Relaxed structures: In4HgTe3

One point defect at a time was put into In4HgTe3: In vacancy (next to 2 Hg and 4 Te); Hg-on-In antisite (next to 2 Hg and 4 Te); In vacancy (next to 1 Hg and 5 Te). The perfect cell has 32 atoms. Its lattice was held, and the atoms relaxed.

A neutral In vacancy (next to 2 Hg and 4 Te) in In4HgTe3 (P2/c), 32-atom cell, relaxed in r2SCAN:
31
Lattice="5.1947 0 7.1286 -2.4799 8.7996 7.1198 -2.4799 -8.7996 7.1198" pbc="T T T"
Hg -0.607 1.134 1.751
In 0.685 -1.02 3.567
Te 1.942 1.182 5.393
Te -1.806 3.2 5.444
In -0.576 -3.301 7.124
In 3.265 -1.04 7.119
In -0.56 5.488 7.11
Te 0.668 -1.09 8.831
Te 0.723 -5.577 8.876
Te -3.089 -3.312 8.927
Hg -3.097 1.149 8.944
Te 0.815 3.413 8.977
In 1.952 -3.322 10.538
In 2.058 1.094 10.649
In -1.803 3.295 10.617
In -1.833 -5.523 10.719
In -1.793 -1.056 10.652
In 2.099 5.4 10.798
Te 3.342 -5.482 12.435
Hg 3.329 -1.155 12.432
Te -0.488 1.157 12.448
Te -0.459 -3.274 12.475
Te -0.516 5.526 12.479
In -3.105 0.971 14.148
In 0.813 -5.493 14.255
In 0.894 -1.007 14.294
In 0.835 3.287 14.263
Te -1.677 -1.127 16.027
Te 2.093 5.552 16.009
In -0.579 1.056 17.952
Hg 0.846 -1.164 19.518

A neutral In vacancy (next to 2 Hg and 4 Te) in In4HgTe3 (P2/c), 32-atom cell, relaxed in PBEsol:
31
Lattice="5.1401 0 7.0075 -2.4493 8.6744 6.9955 -2.4493 -8.6744 6.9955" pbc="T T T"
Hg -0.594 1.108 1.724
In 0.678 -0.998 3.506
Te 1.887 1.167 5.324
Te -1.766 3.104 5.366
In -0.583 -3.238 6.983
In 3.259 -1.008 6.985
In -0.557 5.422 6.96
Te 0.718 -5.495 8.718
Te 0.643 -1.036 8.652
Te -3.056 -3.251 8.785
Hg -3.087 1.123 8.818
Te 0.801 3.335 8.802
In 1.935 -3.231 10.357
In -1.773 3.251 10.426
In -1.804 -5.445 10.506
In -1.78 -1.024 10.486
In 2.058 1.055 10.453
In 2.08 5.29 10.634
Te 3.31 -5.412 12.212
Hg 3.304 -1.132 12.205
Te -0.474 1.143 12.238
Te -0.448 -3.219 12.259
Te -0.501 5.442 12.266
In -3.074 0.951 13.923
In 0.826 -5.42 14.021
In 0.914 -0.982 14.028
In 0.842 3.233 14.037
Te 2.082 5.486 15.727
Te -1.638 -1.132 15.756
In -0.574 1.031 17.645
Hg 0.842 -1.146 19.178

A neutral Hg-on-In antisite (next to 2 Hg and 4 Te) in In4HgTe3 (P2/c), 32-atom cell, relaxed in r2SCAN:
32
Lattice="5.1947 0 7.1286 -2.4799 8.7996 7.1198 -2.4799 -8.7996 7.1198" pbc="T T T"
Hg -0.613 1.136 1.772
In 0.653 -1.028 3.561
Te -1.848 -5.499 5.325
Te 2.011 1.151 5.332
In -0.574 -3.274 7.098
In 3.3 -1.038 7.137
Hg -0.753 0.956 7.108
In -0.571 5.529 7.101
Te 0.744 -5.518 8.898
Te -3.095 -3.286 8.909
Te 0.755 -1.165 8.929
Te 0.766 3.354 8.933
Te -3.093 5.521 8.906
In -1.808 3.295 10.644
In -1.82 -5.534 10.67
In 2.043 -3.296 10.671
In -1.819 -1.056 10.662
In 2.075 1.083 10.682
In 2.046 5.449 10.692
Hg 3.319 -1.157 12.425
Te -0.482 -3.308 12.464
Te -0.492 1.161 12.456
Te 3.326 3.335 12.469
Te -0.489 5.528 12.466
In -3.06 1.046 14.223
In 0.813 -5.524 14.276
In 0.85 -1.056 14.253
In 0.825 3.289 14.281
Te -1.705 -1.143 16.039
Hg 2.054 1.146 16.074
In -0.454 1.051 17.867
Hg 0.853 -1.148 19.566

A neutral Hg-on-In antisite (next to 2 Hg and 4 Te) in In4HgTe3 (P2/c), 32-atom cell, relaxed in PBEsol:
32
Lattice="5.1401 0 7.0075 -2.4493 8.6744 6.9955 -2.4493 -8.6744 6.9955" pbc="T T T"
Hg -0.61 1.1 1.744
In 0.635 -1.012 3.506
Te -1.827 -5.42 5.224
Te 1.976 1.129 5.247
Te -1.833 3.231 5.281
In -0.578 -3.221 6.959
In 3.279 -1.019 6.999
Hg -0.65 0.993 7.001
In -0.569 5.455 6.965
Te 0.728 -5.436 8.747
Te -3.059 5.453 8.747
Te -3.06 -3.237 8.753
Te 0.719 -1.115 8.753
Te 0.755 3.28 8.764
In -1.792 3.234 10.44
In -1.806 -5.463 10.468
In 2.027 -3.211 10.506
In -1.823 -1.032 10.496
In 2.067 1.048 10.488
In 2.039 5.375 10.541
Te -0.482 -3.256 12.249
Hg 3.305 -1.092 12.242
Te -0.489 1.135 12.243
Te -0.489 5.439 12.251
In 0.821 -5.452 14.037
In 0.856 -1.034 13.994
In -3.05 1.018 13.988
In 0.812 3.235 14.05
Te -1.68 -1.134 15.758
Hg 2.069 1.107 15.759
In -0.412 1.028 17.534
Hg 0.847 -1.126 19.233

A neutral In vacancy (next to 1 Hg and 5 Te) in In4HgTe3 (P2/c), 32-atom cell, relaxed in r2SCAN:
31
Lattice="5.1947 0 7.1286 -2.4799 8.7996 7.1198 -2.4799 -8.7996 7.1198" pbc="T T T"
In 0.613 -1.001 3.527
Te -1.853 -5.507 5.319
Te 1.929 1.164 5.309
Hg -1.862 -1.135 5.386
In 3.201 -1.079 6.955
In -0.553 1.119 7.12
In -0.539 5.492 7.074
In -0.609 -3.316 7.17
Hg 4.55 1.108 8.836
Te 0.792 -5.508 8.878
Te 0.761 -1.12 8.921
Te 0.763 3.32 8.926
Te -3.093 -3.319 8.981
In -1.854 3.22 10.594
In 2.037 -3.315 10.679
In -1.797 -1.134 10.724
In 2.13 1.079 10.725
In 2.081 5.526 10.749
Te -0.558 5.458 12.417
Hg -4.332 -1.075 12.498
Te -0.474 1.201 12.498
Te 3.322 3.32 12.502
Te -0.421 -3.213 12.552
In 0.774 3.369 14.191
In 0.828 -5.51 14.274
In 0.865 -1.166 14.335
In -3.046 1.092 14.259
Te -1.743 -1.158 16.041
Hg 2.068 1.082 15.996
Te 2.086 5.457 15.99
In -0.475 1.081 17.823

A neutral In vacancy (next to 1 Hg and 5 Te) in In4HgTe3 (P2/c), 32-atom cell, relaxed in PBEsol:
31
Lattice="5.1401 0 7.0075 -2.4493 8.6744 6.9955 -2.4493 -8.6744 6.9955" pbc="T T T"
In 0.607 -0.995 3.502
Te -1.83 -5.44 5.229
Te 1.896 1.199 5.204
Te -1.802 3.258 5.238
Hg -1.836 -1.118 5.292
In 3.176 -1.021 6.833
In -0.54 5.423 6.931
In -0.596 -3.269 7.037
In -0.571 1.084 7.003
Hg 4.517 1.089 8.699
Te 0.752 -5.429 8.755
Te -3.055 -3.299 8.834
Te 0.743 -1.095 8.76
Te 0.767 3.266 8.765
In -1.825 3.186 10.394
In 2.035 -3.25 10.507
In -1.813 -1.07 10.523
In 2.115 1.048 10.534
In 2.056 5.45 10.589
Te -0.538 5.376 12.219
Te -0.434 -3.184 12.297
Hg -4.28 -1.049 12.285
Te -0.472 1.154 12.263
In 0.826 -5.425 14.024
In -3.005 1.071 14.028
In 0.806 3.262 14.004
In 0.864 -1.166 14.062
Hg 2.042 1.058 15.713
Te 2.078 5.442 15.713
Te -1.708 -1.151 15.766
In -0.444 1.046 17.509
